Relaxed structures: SrLaFeSnO6

In SrLaFeSnO6, one Fe atom in 4 was replaced by Mn or Zn. All runs used one cell of 40 atoms, in which the atoms and the lattice relaxed.

SrLaFeSnO6 (Pc), spin-polarized, not the ground state, relaxed in r2SCAN:
{"group": "Pc", "cell": {"a": 5.641, "b": 5.678, "c": 9.765, "beta": 125.15}, "sites": [["Fe", "2a", 0.2438, 0.2482, 0.7503], ["La", "2a", 0.4839, 0.2877, 0.4992], ["O", "2a", 0.0053, 0.4705, 0.7871], ["O", "2a", 0.0778, 0.037, 0.2916], ["O", "2a", 0.4256, 0.473, 0.2118], ["O", "2a", 0.4901, 0.0427, 0.7079], ["O", "2a", 0.5569, 0.2703, 0.9969], ["O", "2a", 0.9127, 0.2361, 0.5017], ["Sn", "2a", 0.7434, 0.2465, 0.2497], ["Sr", "2a", 0.9993, 0.2228, 0.9999]]}

Mn substituting for Fe in SrLaFeSnO6 (Pc), 1 in 4, spin-polarized, not the ground state, relaxed in r2SCAN:
40
Lattice="5.6247 5.6757 -0.0017 -5.6827 5.7331 0.0212 -5.6473 0.0423 7.9359" pbc="T T T"
La 2.891 4.048 0.019
La -2.767 4.06 0.025
Sr -0.029 6.966 0.024
O 2.451 7.221 0.025
O -3.198 7.255 0.116
O -1.621 5.44 1.634
O -1.239 2.663 1.696
O 4.011 5.467 1.669
O -1.27 8.386 1.703
Fe -2.792 1.43 1.989
Sn -5.634 4.333 2.001
Sn 0.015 4.306 1.99
Mn -2.814 7.14 1.999
O -4.047 3.039 2.284
O -4.45 5.988 2.33
O 1.197 5.972 2.328
O -4.107 8.796 2.326
O -2.374 7.071 3.893
O -2.327 1.374 3.966
O -5.996 4.181 4.01
O -0.377 4.182 4.014
Sr -2.846 4.456 3.974
La -5.598 7.4 3.964
La 0.06 7.352 3.979
Sr -2.86 10.174 3.992
O -4.468 5.941 5.602
O 1.195 5.919 5.643
O -4.065 3.03 5.696
O -4.109 8.742 5.661
Sn -2.835 7.135 5.944
Fe -5.628 4.329 5.964
Sn -8.466 7.16 5.996
Fe -5.672 10.033 5.967
O -6.881 2.74 6.231
O -7.268 5.516 6.31
O -1.624 5.5 6.26
O -6.915 8.461 6.315
Sr -5.652 1.317 7.935
O -5.152 4.395 7.907
O -5.204 10.113 7.932

Mn substituting for Fe in SrLaFeSnO6 (Pc), 1 in 4, spin-polarized, not the ground state, relaxed in PBEsol:
40
Lattice="5.6089 5.6739 0.0088 -5.5959 5.6611 -0.0074 -5.5685 -0.0053 7.9255" pbc="T T T"
La -2.709 3.989 -0.001
Sr 0.019 6.909 0.01
O 2.466 7.206 0.028
O -3.164 7.211 0.118
O -1.211 2.697 1.637
O -1.656 5.518 1.639
O 4.025 5.452 1.628
O -1.264 8.266 1.689
Fe -2.754 1.396 1.985
Sn -5.547 4.271 1.979
Sn 0.049 4.28 1.985
Mn -2.752 7.081 1.975
O -4.004 2.976 2.316
O -4.299 5.958 2.305
O -3.909 8.6 2.306
O 1.227 5.91 2.358
O -2.25 1.331 3.948
O -2.279 6.991 3.853
O -5.929 4.146 3.976
O -0.331 4.085 3.98
Sr -2.784 4.412 3.968
La -5.482 7.316 3.97
La 0.123 7.339 3.994
Sr -2.773 10.106 3.972
O -4.397 5.899 5.575
O 1.208 5.915 5.628
O -3.972 8.687 5.628
O -3.967 3.018 5.687
Sn -2.743 7.059 5.926
Fe -5.525 9.919 5.939
Fe -5.531 4.263 5.952
Sn -8.326 7.047 5.961
O -6.748 2.633 6.199
O -1.575 5.399 6.238
O -7.177 5.387 6.316
O -6.76 8.319 6.308
Sr -5.592 1.227 7.905
La -2.658 4.021 7.92
O -5.033 4.362 7.922
O -5.046 9.981 7.921

Zn substituting for Fe in SrLaFeSnO6 (Pc), 1 in 4, spin-polarized, not the ground state, relaxed in r2SCAN:
40
Lattice="5.6434 5.6728 -0.0007 -5.647 5.6763 0.0066 -5.6277 0.0059 7.9658" pbc="T T T"
Sr 0.037 1.278 0.026
La 2.908 3.987 0.04
La -2.735 4.088 0.018
O 2.48 7.221 0.069
O -1.237 2.644 1.732
O -1.579 5.429 1.657
O 4.005 5.476 1.677
O -1.192 8.38 1.695
Fe -2.781 1.417 1.988
Sn -5.608 4.281 1.997
Sn 0.041 4.279 1.993
Zn -2.781 7.07 2.005
O -3.998 2.997 2.281
O -4.458 5.896 2.342
O 1.247 5.937 2.298
O -4.065 8.695 2.296
O -2.328 1.341 3.928
O -5.972 4.131 4.037
O -0.321 4.182 4.034
Sr -2.814 4.444 3.974
O -2.31 7.029 4.041
La -5.525 7.309 3.982
La 0.059 7.292 3.964
Sr -2.811 10.055 3.981
O -4.071 2.998 5.643
O 1.222 5.86 5.62
O -4.419 5.871 5.675
O -4.065 8.674 5.713
Sn -8.428 7.08 5.947
Fe -5.593 4.26 5.972
Sn -2.768 7.073 6.015
Fe -5.604 9.951 5.981
O -6.838 8.381 6.234
O -6.853 2.719 6.331
O -7.2 5.449 6.267
O -1.561 5.438 6.356
O -5.14 4.316 7.926
O -8.771 7.207 7.93
O -5.137 10.026 7.93
Sr -5.653 6.946 7.967

Zn substituting for Fe in SrLaFeSnO6 (Pc), 1 in 4, spin-polarized, not the ground state, relaxed in PBEsol:
40
Lattice="5.6173 5.6746 0.0007 -5.6244 5.6815 0.0075 -5.6032 0.0092 7.9207" pbc="T T T"
Sr 0.026 1.251 0.028
La 2.904 3.958 0.041
La -2.716 4.051 0.014
O 2.452 7.236 0.089
O -1.599 5.411 1.625
O -1.222 2.625 1.714
O 3.961 5.461 1.652
O -1.172 8.366 1.659
Fe -2.763 1.418 1.977
Sn -5.586 4.29 1.985
Sn 0.042 4.287 1.982
Zn -2.77 7.071 1.997
O -3.962 3.017 2.284
O 1.228 5.968 2.297
O -4.029 8.719 2.313
O -4.465 5.929 2.353
O -2.302 1.333 3.887
La 0.075 7.33 3.939
O -5.97 4.118 4.03
O -0.341 4.175 4.03
Sr -2.81 4.475 3.952
O -2.269 7.016 4.009
La -5.5 7.353 3.967
Sr -2.807 10.096 3.964
O -4.045 3.021 5.594
O -4.426 5.893 5.624
O 1.192 5.878 5.566
O -4.038 8.7 5.67
Fe -5.568 4.266 5.938
Sn -8.395 7.085 5.917
Sn -2.755 7.074 5.98
Fe -5.581 9.964 5.95
O -7.185 5.432 6.246
O -6.79 8.375 6.218
O -6.808 2.712 6.322
O -1.57 5.416 6.339
O -5.098 4.333 7.867
Sr -5.634 6.923 7.92
O -8.766 7.231 7.898
O -5.095 10.053 7.867
